Relaxed structures: Cd3ZnSeTe3

One point defect at a time was put into Cd3ZnSeTe3: Cd-on-Zn antisite; Te-on-Zn antisite. The perfect cell has 32 atoms. Its lattice was held, and the atoms relaxed.

Cd3ZnSeTe3 (R3m), relaxed in r2SCAN (VASP):
{"group": "R3m", "cell": {"a": 4.48, "c": 44.08}, "sites": [["Cd", "3a", 0, 0, 0.0008], ["Cd", "3a", 0, 0, 0.2459], ["Cd", "3a", 0, 0, 0.5009], ["Se", "3a", 0, 0, 0.1858], ["Te", "3a", 0, 0, 0.4365], ["Te", "3a", 0, 0, 0.6916], ["Te", "3a", 0, 0, 0.9368], ["Zn", "3a", 0, 0, 0.7517]]}

Cd3ZnSeTe3 (R3m), relaxed in PBEsol (VASP):
{"group": "R3m", "cell": {"a": 4.442, "c": 43.665}, "sites": [["Cd", "3a", 0, 0, 0.0008], ["Cd", "3a", 0, 0, 0.246], ["Cd", "3a", 0, 0, 0.5009], ["Se", "3a", 0, 0, 0.1857], ["Te", "3a", 0, 0, 0.4364], ["Te", "3a", 0, 0, 0.6916], ["Te", "3a", 0, 0, 0.9368], ["Zn", "3a", 0, 0, 0.7517]]}

A neutral Cd-on-Zn antisite in Cd3ZnSeTe3 (R3m), 32-atom cell, relaxed in r2SCAN (VASP):
{"group": "R3m", "cell": {"a": 8.961, "c": 44.08}, "sites": [["Cd", "3a", 0, 0, 0.001], ["Cd", "3a", 0, 0, 0.246], ["Cd", "3a", 0, 0, 0.501], ["Cd", "3a", 0, 0, 0.7514], ["Cd", "9b", 0.0045, 0.5023, 0.0001], ["Cd", "9b", 0.167, 0.3341, 0.5793], ["Cd", "9b", 0.1672, 0.3344, 0.8351], ["Se", "3a", 0, 0, 0.1863], ["Se", "9b", 0, 0.5, 0.1858], ["Te", "3a", 0, 0, 0.4365], ["Te", "3a", 0, 0, 0.6878], ["Te", "3a", 0, 0, 0.937], ["Te", "9b", 0.0006, 0.5003, 0.9363], ["Te", "9b", 0.1668, 0.3336, 0.0251], ["Te", "9b", 0.1734, 0.3469, 0.7709], ["Zn", "9b", 0.1669, 0.3337, 0.0851]]}

A neutral Cd-on-Zn antisite in Cd3ZnSeTe3 (R3m), 32-atom cell, relaxed in PBEsol (VASP):
{"group": "R3m", "cell": {"a": 8.885, "c": 43.665}, "sites": [["Cd", "3a", 0, 0, 0.001], ["Cd", "3a", 0, 0, 0.246], ["Cd", "3a", 0, 0, 0.501], ["Cd", "3a", 0, 0, 0.7515], ["Cd", "9b", 0.0044, 0.5022, 0], ["Cd", "9b", 0.167, 0.334, 0.5794], ["Cd", "9b", 0.1671, 0.3342, 0.8351], ["Se", "3a", 0, 0, 0.1862], ["Se", "9b", 0, 0.5, 0.1858], ["Te", "3a", 0, 0, 0.4365], ["Te", "3a", 0, 0, 0.6879], ["Te", "3a", 0, 0, 0.9371], ["Te", "9b", 0.0006, 0.5003, 0.9363], ["Te", "9b", 0.1668, 0.3336, 0.025], ["Te", "9b", 0.1733, 0.3467, 0.7709], ["Zn", "9b", 0.167, 0.3341, 0.0851]]}

A neutral Te-on-Zn antisite in Cd3ZnSeTe3 (R3m), 32-atom cell, relaxed in r2SCAN (VASP):
{"group": "R3m", "cell": {"a": 8.961, "c": 44.08}, "sites": [["Cd", "3a", 0, 0, 0.0011], ["Cd", "3a", 0, 0, 0.2487], ["Cd", "3a", 0, 0, 0.501], ["Cd", "9b", 0.1679, 0.3357, 0.5782], ["Cd", "9b", 0.1698, 0.3396, 0.8361], ["Cd", "9b", 0.1765, 0.353, 0.3321], ["Se", "3a", 0, 0, 0.189], ["Se", "9b", 0.0004, 0.5002, 0.1846], ["Te", "3a", 0, 0, 0.4357], ["Te", "3a", 0, 0, 0.6934], ["Te", "3a", 0, 0, 0.7749], ["Te", "3a", 0, 0, 0.9363], ["Te", "9b", 0.1687, 0.3375, 0.2686], ["Te", "9b", 0.17, 0.34, 0.0217], ["Te", "9b", 0.1898, 0.3797, 0.7716], ["Zn", "9b", 0.1724, 0.3448, 0.0804]]}

A neutral Te-on-Zn antisite in Cd3ZnSeTe3 (R3m), 32-atom cell, relaxed in PBEsol (VASP):
{"group": "R3m", "cell": {"a": 8.885, "c": 43.665}, "sites": [["Cd", "3a", 0, 0, 0.0008], ["Cd", "3a", 0, 0, 0.2495], ["Cd", "3a", 0, 0, 0.5011], ["Cd", "9b", 0.1678, 0.3357, 0.5779], ["Cd", "9b", 0.1702, 0.3404, 0.8361], ["Cd", "9b", 0.1787, 0.3573, 0.3324], ["Se", "3a", 0, 0, 0.1895], ["Se", "9b", 0.0002, 0.5001, 0.1843], ["Te", "3a", 0, 0, 0.4356], ["Te", "3a", 0, 0, 0.6959], ["Te", "3a", 0, 0, 0.7762], ["Te", "3a", 0, 0, 0.9361], ["Te", "9b", 0.1695, 0.3391, 0.2689], ["Te", "9b", 0.1703, 0.3407, 0.0209], ["Te", "9b", 0.1911, 0.3822, 0.7714], ["Zn", "9b", 0.173, 0.3461, 0.0798]]}
